Relaxed structures: MgZnSSe

Films of MgZnSSe with (11-20) faces were cut to different thicknesses. Each has the bulk's composition, and bare surfaces. Indices refer to the conventional cell of the ordered crystal (R3m). The in-plane lattice was held at the bulk's, and all atoms relaxed.

MgZnSSe (R3m), relaxed in r2SCAN (VASP):
{"group": "R3m", "cell": {"a": 3.99, "c": 19.735}, "sites": [["Mg", "3a", 0, 0, 0.004], ["S", "3a", 0, 0, 0.128], ["Se", "3a", 0, 0, 0.621], ["Zn", "3a", 0, 0, 0.497]]}

The (11-20) surface of MgZnSSe (R3m), 4.0 Å film, relaxed in r2SCAN (VASP):
8
Lattice="6.9701 0.0003 0 -2.2844 6.5224 0 0 0 15.0151" pbc="T T F"
Se -0.916 5.674 6.188
S 3.677 2.221 6.569
Zn 3.329 0.054 7.172
Mg 5.595 3.466 7.24
Mg 6.737 0.205 7.775
Zn 2.186 3.315 7.843
S 2.535 5.482 8.446
Se 0.226 2.412 8.827

The (11-20) surface of MgZnSSe (R3m), 4.0 Å film, relaxed in PBE (VASP):
8
Lattice="7.0392 0 0 -2.3074 6.588 0 0 0 15.0151" pbc="T T F"
Se -0.923 5.72 6.174
S 3.709 2.254 6.551
Zn 3.359 0.068 7.176
Mg 5.656 3.487 7.238
Mg 6.81 0.193 7.777
Zn 2.205 3.362 7.839
S 2.555 5.548 8.464
Se 0.231 2.426 8.841

The (11-20) surface of MgZnSSe (R3m), 6.0 Å film, relaxed in r2SCAN (VASP):
12
Lattice="6.9701 0.0003 0 -2.2844 6.5224 0 0 0 17.0301" pbc="T T F"
Se -1.071 5.755 6.28
S 3.516 2.367 6.533
Mg 5.684 3.319 6.734
Zn 3.282 0.158 6.985
Se 0.217 2.398 8.515
Zn 2.567 3.185 8.515
S 2.404 5.602 8.515
Mg -2.209 6.384 8.515
Zn 3.282 0.158 10.045
Mg 5.684 3.319 10.296
S 3.516 2.367 10.497
Se -1.071 5.755 10.75

The (11-20) surface of MgZnSSe (R3m), 6.0 Å film, relaxed in PBE (VASP):
12
Lattice="7.0392 0 0 -2.3074 6.588 0 0 0 17.0301" pbc="T T F"
Se -1.085 5.816 6.252
S 3.549 2.388 6.508
Mg 5.724 3.364 6.741
Zn 3.322 0.152 6.969
Se 0.218 2.422 8.515
Zn 2.6 3.21 8.515
S 2.439 5.655 8.515
Mg -2.223 6.448 8.515
Zn 3.322 0.152 10.061
Mg 5.724 3.364 10.289
S 3.549 2.388 10.522
Se -1.085 5.816 10.778

The (11-20) surface of MgZnSSe (R3m), 8.1 Å film, relaxed in r2SCAN (VASP):
16
Lattice="6.9701 0.0003 0 -2.2844 6.5224 0 0 0 19.0452" pbc="T T F"
Se -1.044 5.761 6.178
S 3.5 2.36 6.602
Mg 5.634 3.383 6.851
Zn 3.249 0.148 7.072
Mg 4.706 6.444 8.304
Zn 2.494 3.212 8.491
S 2.396 5.615 8.544
Se 0.151 2.43 8.615
Se -0.991 5.692 10.43
S 3.538 2.354 10.502
Zn 1.352 6.473 10.554
Mg 5.848 3.183 10.741
Zn 2.107 3.409 11.974
Mg 6.776 0.122 12.194
S 2.358 5.621 12.444
Se 0.098 2.5 12.867

The (11-20) surface of MgZnSSe (R3m), 8.1 Å film, relaxed in PBE (VASP):
16
Lattice="7.0392 0 0 -2.3074 6.588 0 0 0 19.0452" pbc="T T F"
Se -1.054 5.815 6.141
S 3.535 2.38 6.571
Mg 5.674 3.426 6.861
Zn 3.282 0.144 7.058
Mg 4.755 6.509 8.284
Zn 2.519 3.247 8.473
S 2.428 5.673 8.538
Se 0.154 2.451 8.615
Se -1 5.745 10.43
S 3.582 2.379 10.507
Zn 1.366 6.541 10.573
Mg 5.909 3.215 10.761
Zn 2.128 3.438 11.987
Mg 6.828 0.132 12.184
S 2.381 5.674 12.474
Se 0.1 2.521 12.905
